Relaxed structures: ZrMoS2Te2

The amount of Ta in ZrMoS2Te2 was varied, by putting it in place of one Zr atom in cells of 36 and 24 atoms. In each cell the atoms and the lattice relaxed.

ZrMoS2Te2 (Cm), relaxed in HSE06+D3(BJ):
{"group": "Cm", "cell": {"a": 12.603, "b": 3.449, "c": 6.043, "beta": 99.55}, "sites": [["Mo", "2a", 0.495, 0.5, 0.9933], ["S", "2a", 0.369, 0.5, 0.2606], ["S", "2a", 0.3758, 0, 0.8126], ["Te", "2a", 0.1422, 0, 0.3825], ["Te", "2a", 0.1425, 0.5, 0.8937], ["Zr", "2a", 0.4776, 0, 0.4914]]}

Ta substituting for Zr in ZrMoS2Te2 (Cm), 16.7% Ta, relaxed in r2SCAN+D3(BJ):
36
Lattice="5.7217 5.2607 5.9528 -5.7217 5.2607 -5.9528 -7.4771 5.2607 6.1874" pbc="T T T"
Te -4.223 5.281 -3.668
Ta -6.301 7.014 -2.933
S -1.419 1.754 -1.108
S -1.408 5.221 -1.058
S -7.974 7.014 -1.147
S -1.408 8.807 -1.058
Te -4.683 7.014 -0.629
Mo -0.077 3.464 0.034
Mo -0.108 7.014 -0.017
Mo -6.684 8.725 0.022
S -1.84 3.397 1.747
S -1.885 7.014 1.688
S -8.479 8.76 1.718
S -1.84 10.632 1.747
Te 1.483 7.014 2.25
Te 1.499 3.487 2.285
Te -5.152 5.263 2.348
Te -5.152 8.765 2.348
Te -5.157 12.275 2.386
Zr -0.684 5.228 2.988
Zr -0.684 8.801 2.988
Zr -7.319 7.014 3.1
Zr -7.347 10.514 3.107
S -2.281 5.266 4.943
S -2.281 8.763 4.943
Te 1.005 5.273 5.387
Te 1.005 8.755 5.387
Te -5.581 7.014 5.455
Te -5.616 10.512 5.489
Te -5.616 14.038 5.489
Mo 5.645 5.304 5.986
Mo -0.981 7.014 6.035
Mo -0.963 10.564 5.975
S -2.79 7.014 7.712
S -2.758 10.53 7.671
Zr -1.626 8.775 9.06

Ta substituting for Zr in ZrMoS2Te2 (Cm), 16.7% Ta, relaxed in rVV10:
36
Lattice="5.7481 5.3266 6.022 -5.7481 5.3266 -6.022 -7.5428 5.3266 6.2892" pbc="T T T"
Te -4.236 5.349 -3.703
Ta -6.355 7.102 -2.957
S -1.439 1.776 -1.14
S -1.429 5.289 -1.086
S -8.035 7.102 -1.14
S -1.429 8.916 -1.086
Te -4.7 7.102 -0.624
Mo -0.083 3.505 0.023
Mo -0.113 7.102 -0.022
Mo -6.735 8.85 0.043
S -1.917 7.102 1.713
S -1.874 3.444 1.765
S -8.554 8.87 1.769
S -1.874 10.76 1.765
Te 1.512 3.529 2.319
Te 1.502 7.102 2.29
Te -5.168 5.325 2.403
Te -5.168 8.88 2.403
Te -5.169 12.429 2.447
Zr -0.71 5.295 3.033
Zr -0.71 8.909 3.033
Zr -7.378 7.102 3.161
Zr -7.41 10.649 3.167
S -2.322 5.335 5.007
S -2.322 8.869 5.007
Te 1.025 5.341 5.452
Te -5.607 7.102 5.544
Te 1.025 8.863 5.452
Te -5.646 10.645 5.581
Te -5.646 14.213 5.581
Mo 5.666 5.372 6.045
Mo -1 7.102 6.125
Mo -0.987 10.681 6.065
S -2.841 7.102 7.831
S -2.806 10.661 7.791
Zr -1.661 8.882 9.189

Ta substituting for Zr in ZrMoS2Te2 (Cm), 16.7% Ta, relaxed in HSE06+D3(BJ):
36
Lattice="5.4506 5.1585 5.8171 -5.4506 5.1585 -5.8171 -7.1544 5.1585 6.0767" pbc="T T T"
Te -3.95 5.174 -3.562
Ta -6.015 6.878 -2.848
S -1.419 1.72 -1.071
S -7.696 6.878 -1.11
S -1.408 5.116 -1.016
S -1.408 8.64 -1.016
Te -4.384 6.878 -0.585
Mo -0.055 0.041 0.036
Mo -0.055 3.398 0.036
Mo -0.081 6.878 -0.013
Mo -6.376 8.545 0.026
S -1.882 6.878 1.635
S -1.832 3.334 1.701
S -8.175 8.584 1.671
S -1.832 10.422 1.701
Te 1.494 6.878 2.227
Te 1.501 3.424 2.255
Te -4.869 5.156 2.33
Te -4.869 8.6 2.33
Te -4.881 12.037 2.357
Zr -0.665 5.136 2.927
Zr -0.665 8.62 2.927
Zr -7.003 6.878 3.055
Zr -7.056 10.312 3.057
S -2.265 5.152 4.835
S -2.265 8.604 4.835
Te 1.024 5.165 5.299
Te 1.024 8.591 5.299
Te -5.258 6.878 5.361
Te -5.297 10.31 5.387
Te -5.297 13.763 5.387
Mo -0.925 10.369 5.843
Mo -0.941 6.878 5.881
S -2.754 6.878 7.504
S -2.724 10.331 7.488
Zr -1.605 8.602 8.875

Ta substituting for Zr in ZrMoS2Te2 (Cm), 25% Ta, relaxed in r2SCAN+D3(BJ):
24
Lattice="-5.7392 1.751 -5.9349 -6.609 -5.2542 0.1066 -0.8731 7.0103 6.0468" pbc="T T T"
S -7.596 1.867 -4.181
Te -4.241 1.777 -3.662
Te -10.854 -0.009 -3.54
Zr -6.43 0.043 -2.953
Ta -6.313 3.507 -2.921
S -8.003 3.504 -1.144
S -8.036 -3.502 -1.019
S -7.996 -0.067 -0.96
Te -4.749 -0.029 -0.558
Te -4.7 3.503 -0.62
Te -11.373 1.788 -0.464
Mo -0.101 0.061 0.043
Mo -6.719 1.81 0.016
Mo -6.72 5.199 0.014
Mo -6.703 -1.817 0.157
S -8.501 1.716 1.721
S -1.865 3.381 1.746
S -8.492 5.305 1.725
Te -5.158 1.76 2.32
Te -5.151 5.248 2.32
Zr -7.333 3.506 3.035
Zr -7.327 -0.041 3.085
S -2.271 5.323 4.98
Te -5.601 3.506 5.406

Ta substituting for Zr in ZrMoS2Te2 (Cm), 25% Ta, relaxed in rVV10:
24
Lattice="-5.7579 1.7736 -6.0097 -6.6444 -5.3235 0.1209 -0.886 7.0984 6.1322" pbc="T T T"
S -7.641 1.88 -4.234
Te -4.243 1.794 -3.697
Te -10.896 -0.016 -3.572
Zr -6.467 0.03 -2.981
Ta -6.358 3.547 -2.946
S -8.058 3.55 -1.144
S -8.095 -3.551 -1.02
S -8.058 -0.053 -0.978
Te -4.739 -0.028 -0.564
Te -4.699 3.547 -0.621
Te -11.394 1.805 -0.459
Mo -0.097 0.051 0.035
Mo -6.749 1.819 0.027
Mo -6.749 5.279 0.027
Mo -6.74 -1.824 0.154
S -8.56 1.745 1.761
S -1.887 3.433 1.766
S -8.553 5.363 1.763
Te -5.168 1.784 2.379
Te -5.158 5.306 2.378
Zr -7.376 -0.034 3.144
Zr -7.397 3.55 3.107
S -2.308 5.38 5.035
Te -5.615 3.549 5.498

Ta substituting for Zr in ZrMoS2Te2 (Cm), 25% Ta, relaxed in HSE06+D3(BJ):
24
Lattice="-5.476 1.7154 -5.7954 -6.3295 -5.1446 0.1277 -0.8521 6.8573 5.92" pbc="T T T"
S -7.34 1.829 -4.09
Te -3.957 1.737 -3.558
Te -10.303 -0.005 -3.413
Zr -6.143 0.058 -2.876
Ta -6.032 3.431 -2.844
S -7.738 3.432 -1.112
S -7.761 -3.434 -0.963
S -7.708 -0.078 -0.915
Te -4.415 3.426 -0.572
Te -4.479 -0.028 -0.521
Te -10.82 1.743 -0.422
Mo -0.091 0.055 0.049
Mo -6.432 1.792 0.025
Mo -6.428 5.074 0.025
Mo -6.415 -1.788 0.185
S -8.215 1.675 1.682
S -1.873 3.302 1.694
S -8.199 5.198 1.69
Te -4.887 1.72 2.296
Te -4.871 5.129 2.3
Zr -7.043 -0.051 3.038
Zr -7.038 3.43 2.991
S -2.254 5.211 4.882
Te -5.306 3.423 5.316
